Relaxed structures: ZrTi2VN4

One point defect at a time was put into ZrTi2VN4: V-on-Ti antisite (site 2 of 2); Ti-on-V antisite; H interstitial. The perfect cell has 32 atoms. Its lattice was held, and the atoms relaxed.

ZrTi2VN4 (F222), spin-polarized, relaxed in PBEsol:
{"group": "F222", "cell": {"a": 6.07, "b": 6.086, "c": 8.525}, "sites": [["N", "8g", 0, 0, 0.2572], ["N", "8h", 0.25, 0.25, 0.5002], ["Ti", "4b", 0, 0, 0.5], ["Ti", "4d", 0.25, 0.25, 0.75], ["V", "4c", 0.25, 0.25, 0.25], ["Zr", "4a", 0, 0, 0]]}

A neutral V-on-Ti antisite (site 2 of 2) in ZrTi2VN4 (F222), 32-atom cell, spin-polarized, relaxed in PBEsol (doubtful):
32
Lattice="4.2922 -4.2922 0 6.4499 2.1576 -4.2625 6.4499 2.1576 4.2625" pbc="T T T"
Zr 10.743 -2.127 -4.24
N 8.582 -0.014 -2.201
N 6.43 -2.146 -2.086
V 8.581 -2.143 -2.139
N 10.763 -2.111 -2.069
Ti 6.439 -0.02 -2.141
V 10.67 0.09 -2.139
V 8.675 2.084 -2.139
N 10.773 2.177 -2.077
Ti 2.153 -2.145 0.002
N 4.297 -2.143 -0.005
Ti 6.449 -2.132 0.01
N 8.593 -2.14 -0.005
N 2.151 0.001 0.001
Zr 4.299 -0.001 0.002
N 6.449 0.009 -0.01
Zr 8.602 0.01 -0.017
N 10.744 0.012 -0.01
Zr 12.886 0.016 -0.038
N 15.041 0.019 -0.01
Ti 6.442 2.152 -0.025
N 8.6 2.158 -0.016
Ti 10.746 2.156 -0.017
N 12.898 2.168 -0.005
N 6.42 -2.162 2.054
Ti 8.621 -2.129 2.126
N 10.747 -2.121 2.071
V 6.453 0.02 2.124
V 10.721 0.038 2.124
Ti 8.6 2.159 2.124
N 10.756 2.173 2.063
N 8.587 0.003 2.184

A neutral Ti-on-V antisite in ZrTi2VN4 (F222), 32-atom cell, spin-polarized, relaxed in PBEsol:
{"group": "I222", "cell": {"a": 6.07, "b": 8.525, "c": 12.173}, "sites": [["N", "4g", 0, 0.2512, 0], ["N", "4h", 0, 0.2508, 0.5], ["N", "8k", 0.001, 0.2495, 0.7506], ["N", "8k", 0.2469, 0.4924, 0.8747], ["N", "8k", 0.2475, 0.0067, 0.8752], ["Ti", "2a", 0, 0, 0], ["Ti", "2b", 0, 0.5, 0.5], ["Ti", "2d", 0, 0.5, 0], ["Ti", "4i", 0, 0, 0.2543], ["Ti", "8k", 0.2457, 0.2487, 0.3751], ["V", "2c", 0, 0, 0.5], ["V", "4j", 0, 0.5, 0.2584], ["Zr", "8k", 0.2497, 0.2481, 0.6255]]}

A neutral H interstitial in ZrTi2VN4 (F222), 32-atom cell, spin-polarized, relaxed in PBEsol:
33
Lattice="4.2922 -4.2922 0 6.4499 2.1576 -4.2625 6.4499 2.1576 4.2625" pbc="T T T"
Ti 8.529 0.021 -4.11
N 8.577 0.065 -2.171
V 8.629 -2.135 -2.144
N 10.725 -2.079 -2.084
N 6.543 -2.02 -2.094
Ti 6.407 0.07 -2.135
Ti 10.748 0.074 -2.138
N 10.665 2.172 -2.096
V 8.548 2.255 -2.146
Zr 12.881 0.075 -0.053
N 4.254 -2.1 -0.045
Ti 6.407 -2.097 -0.004
N 8.567 -2.092 -0.001
Ti 10.721 -2.083 -0.004
N 2.124 0.034 -0.042
Zr 4.267 0.045 -0.042
N 6.419 0.059 -0.004
Zr 8.569 0.058 -0.042
N 10.728 0.063 -0.007
N 15.024 0.067 -0.022
N 8.588 2.21 -0.013
Ti 10.75 2.224 -0.003
N 12.873 2.219 -0.013
N 6.442 -2.049 2.042
N 10.693 2.149 2.044
Ti 8.592 -2.203 2.107
N 10.704 -2.081 2.053
V 11.002 -0.061 2.053
V 6.294 0.141 2.111
Ti 8.512 2.398 2.082
N 8.5 0.021 2.173
H 9.246 0.601 2.637
Zr 10.725 -2.08 4.243
